Orthorhombic Cr4OS3Cl4 from first principles

This crystal was built from Cr4OS3Br4 (Pmm2; itself made from CrSBr by substitution) by replacing Br by Cl.

Method
rev-vdW-DF2: plane-wave DFT (VASP), gave the structure

Computing times, on virtual CPUs of a shared server
Method | k-points | One run
rev-vdW-DF2 (VASP) | 7×5×2 | 3.5 min on 12 CPUs
One run is the wall time to compute the 12-atom cell from scratch, at fixed geometry with those k-points, plus any analysis of its bands, orbitals and charges, which differs between methods.

A machine-learned potential finds that this structure, once disturbed, distorts and gains at least 37 meV per atom. The formation energy's elemental references include the S8 molecule. The spins were started parallel, and another order may lie lower.

Structure
data_Cr4OS3Cl4
_symmetry_space_group_name_H-M 'Pmm2'
_symmetry_Int_Tables_number 25
_cell_length_a 3.343
_cell_length_b 4.612
_cell_length_c 14.772
_cell_angle_alpha 90
_cell_angle_beta 90
_cell_angle_gamma 90
loop_
_atom_site_label
_atom_site_fract_x
_atom_site_fract_y
_atom_site_fract_z
O1 0 0 0.0249
S1 0.5 0.5 0.4615
S2 0.5 0.5 0.9534
S3 0 0 0.5435
Cr1 0.5 0 0.4306
Cr2 0 0.5 0.061
Cr3 0.5 0 0.9431
Cr4 0 0.5 0.5743
Cl1 0 0 0.319
Cl2 0.5 0.5 0.1727
Cl3 0 0 0.8301
Cl4 0.5 0.5 0.686

Properties
Formation energy (eV/atom): rev-vdW-DF2 gives −1.079
Spin moment per atom (μB): rev-vdW-DF2 gives 1.00
Volume per atom (Å³): rev-vdW-DF2 gives 18.98

It has no band gap in rev-vdW-DF2.